Computed properties of RuPtCuAl (F-43m)

RuPtCuAl was built from RuAgCuAl (F-43m; itself made from Cu3Al by substitution) by replacing Ag by Pt.

VASP relaxed the cell in PBEsol, with PBE PAW potentials (Al, Cu, Ru_pv, Pt), a 500 eV cutoff, Gaussian smearing of 0.1 eV. A copy was also relaxed with the machine-learned potential PET-OMAD-S and LDA (GPAW).

Computing times, on virtual CPUs of a shared Intel Xeon server
Method | k-points | One run
PBEsol (VASP) | 11×11×11 | not given
LDA (GPAW) | 11×11×11 | 43 s on 2 CPUs
r2SCAN (VASP) | 11×11×11 | not given
PET-OMAD-S | n/a | under 1 s on 1 CPU
One run is the wall time to compute the 4-atom cell from scratch, at fixed geometry with those k-points, plus any analysis of its bands, orbitals and charges, which differs between methods.

The thermal expansion is from quasi-harmonic theory to first order, for the perfect crystal. Against 85 measured crystals, PBEsol's mean coefficient was typically 8% off in insulators and 12% in metals, mostly too low, and one time in ten a quarter off or more. The phonons were computed in supercells, with k-meshes of their own and a smearing of 0.3 eV. The learned potential's expansion is only a rough guide: typically 10% off PBEsol's, and at times a third or more. A metal's electrons add a small part, which the learned potential leaves out. The heat capacity is that of harmonic phonons and any free electrons at the static lattice, with the work of expansion. Against 97 measured crystals, PBEsol's heat capacity was typically 1.5% off, and one time in ten 5% or more.

The crystal is cubic, F-43m (No. 216), with a = 5.952 Å. Its sites are Al 4a (0, 0, 0); Cu 4b (0, 0, 1/2); Ru 4d (1/4, 1/4, 3/4); Pt 4c (1/4, 1/4, 1/4).

Property | PBEsol | PET-OMAD-S | LDA
Formation energy (eV/atom) | −0.389 | −0.385 | −0.377
Volume per atom (Å³) | 13.18 | 13.13 | 12.89
Mean linear thermal expansion coefficient at 300 K (10⁻⁶/K) | 9.07 | 10.17 | n/a
Heat capacity at constant pressure at 300 K (J/(K·mol of atoms)) | 23.9 | 23.5 | n/a

It has no band gap in PBEsol.

At 0 K, PBEsol finds no imaginary vibration at the zone centre.